Relaxed structures: Sn2GeSi5

In Sn2GeSi5, one Ge atom in 6 (site 2 of 2) was replaced by Ga or Sb. All runs used one cell of 48 atoms, in which the atoms and the lattice relaxed.

Ga substituting for Ge (site 2 of 2) in Sn2GeSi5 (P3m1), 1 in 6, relaxed in r2SCAN:
{"group": "P31m", "cell": {"a": 7.001, "c": 26.941}, "sites": [["Ga", "1a", 0, 0, 0.8584], ["Ge", "2b", "1/3", "2/3", 0.8593], ["Ge", "3c", 0, 0.667, 0.4909], ["Si", "1a", 0, 0, 0.1084], ["Si", "1a", 0, 0, 0.5203], ["Si", "1a", 0, 0, 0.6077], ["Si", "1a", 0, 0, 0.7684], ["Si", "2b", "1/3", "2/3", 0.1092], ["Si", "2b", "1/3", "2/3", 0.5198], ["Si", "2b", "1/3", "2/3", 0.6069], ["Si", "2b", "1/3", "2/3", 0.7687], ["Si", "3c", 0, 0.6643, 0.9739], ["Si", "3c", 0, 0.6666, 0.8868], ["Si", "3c", 0, 0.6667, 0.2237], ["Si", "3c", 0, 0.6669, 0.4014], ["Si", "3c", 0, 0.6671, 0.1359], ["Si", "3c", 0, 0.6677, 0.7417], ["Sn", "1a", 0, 0, 0.0112], ["Sn", "1a", 0, 0, 0.2602], ["Sn", "1a", 0, 0, 0.3647], ["Sn", "2b", "1/3", "2/3", 0.0126], ["Sn", "2b", "1/3", "2/3", 0.2604], ["Sn", "2b", "1/3", "2/3", 0.3649], ["Sn", "3c", 0, 0.6653, 0.6448]]}

Ga substituting for Ge (site 2 of 2) in Sn2GeSi5 (P3m1), 1 in 6, relaxed in PBEsol:
{"group": "P31m", "cell": {"a": 6.98, "c": 26.855}, "sites": [["Ga", "1a", 0, 0, 0.8585], ["Ge", "2b", "1/3", "2/3", 0.8594], ["Ge", "3c", 0, 0.667, 0.4911], ["Si", "1a", 0, 0, 0.1083], ["Si", "1a", 0, 0, 0.5204], ["Si", "1a", 0, 0, 0.6079], ["Si", "1a", 0, 0, 0.7685], ["Si", "2b", "1/3", "2/3", 0.1093], ["Si", "2b", "1/3", "2/3", 0.5198], ["Si", "2b", "1/3", "2/3", 0.607], ["Si", "2b", "1/3", "2/3", 0.7687], ["Si", "3c", 0, 0.6642, 0.9738], ["Si", "3c", 0, 0.6668, 0.2235], ["Si", "3c", 0, 0.6669, 0.4014], ["Si", "3c", 0, 0.6669, 0.8865], ["Si", "3c", 0, 0.6672, 0.1356], ["Si", "3c", 0, 0.6677, 0.742], ["Sn", "1a", 0, 0, 0.0112], ["Sn", "1a", 0, 0, 0.2603], ["Sn", "1a", 0, 0, 0.3645], ["Sn", "2b", "1/3", "2/3", 0.0127], ["Sn", "2b", "1/3", "2/3", 0.2603], ["Sn", "2b", "1/3", "2/3", 0.3647], ["Sn", "3c", 0, 0.6652, 0.6451]]}

Sb substituting for Ge (site 2 of 2) in Sn2GeSi5 (P3m1), 1 in 6, spin-polarized, relaxed in r2SCAN:
{"group": "P31m", "cell": {"a": 7.057, "c": 26.824}, "sites": [["Ge", "2b", "1/3", "2/3", 0.8572], ["Ge", "3c", 0, 0.6668, 0.4912], ["Sb", "1a", 0, 0, 0.8593], ["Si", "1a", 0, 0, 0.1089], ["Si", "1a", 0, 0, 0.5195], ["Si", "1a", 0, 0, 0.6077], ["Si", "1a", 0, 0, 0.7624], ["Si", "2b", "1/3", "2/3", 0.1102], ["Si", "2b", "1/3", "2/3", 0.5193], ["Si", "2b", "1/3", "2/3", 0.6073], ["Si", "2b", "1/3", "2/3", 0.767], ["Si", "3c", 0, 0.6428, 0.8888], ["Si", "3c", 0, 0.6633, 0.9763], ["Si", "3c", 0, 0.6638, 0.7409], ["Si", "3c", 0, 0.6666, 0.401], ["Si", "3c", 0, 0.6671, 0.2243], ["Si", "3c", 0, 0.6672, 0.136], ["Sn", "1a", 0, 0, 0.0108], ["Sn", "1a", 0, 0, 0.2605], ["Sn", "1a", 0, 0, 0.3656], ["Sn", "2b", "1/3", "2/3", 0.0131], ["Sn", "2b", "1/3", "2/3", 0.2602], ["Sn", "2b", "1/3", "2/3", 0.3654], ["Sn", "3c", 0, 0.6659, 0.6434]]}

Sb substituting for Ge (site 2 of 2) in Sn2GeSi5 (P3m1), 1 in 6, spin-polarized, relaxed in PBEsol:
{"group": "P31m", "cell": {"a": 7.04, "c": 26.704}, "sites": [["Ge", "2b", "1/3", "2/3", 0.8571], ["Ge", "3c", 0, 0.6668, 0.4914], ["Sb", "1a", 0, 0, 0.8593], ["Si", "1a", 0, 0, 0.1093], ["Si", "1a", 0, 0, 0.5194], ["Si", "1a", 0, 0, 0.6078], ["Si", "1a", 0, 0, 0.7621], ["Si", "2b", "1/3", "2/3", 0.1107], ["Si", "2b", "1/3", "2/3", 0.5191], ["Si", "2b", "1/3", "2/3", 0.6073], ["Si", "2b", "1/3", "2/3", 0.7667], ["Si", "3c", 0, 0.6434, 0.8889], ["Si", "3c", 0, 0.6636, 0.9766], ["Si", "3c", 0, 0.6637, 0.7413], ["Si", "3c", 0, 0.6666, 0.401], ["Si", "3c", 0, 0.6672, 0.224], ["Si", "3c", 0, 0.6673, 0.1355], ["Sn", "1a", 0, 0, 0.0113], ["Sn", "1a", 0, 0, 0.2602], ["Sn", "1a", 0, 0, 0.3652], ["Sn", "2b", "1/3", "2/3", 0.0135], ["Sn", "2b", "1/3", "2/3", 0.2599], ["Sn", "2b", "1/3", "2/3", 0.365], ["Sn", "3c", 0, 0.6659, 0.6436]]}
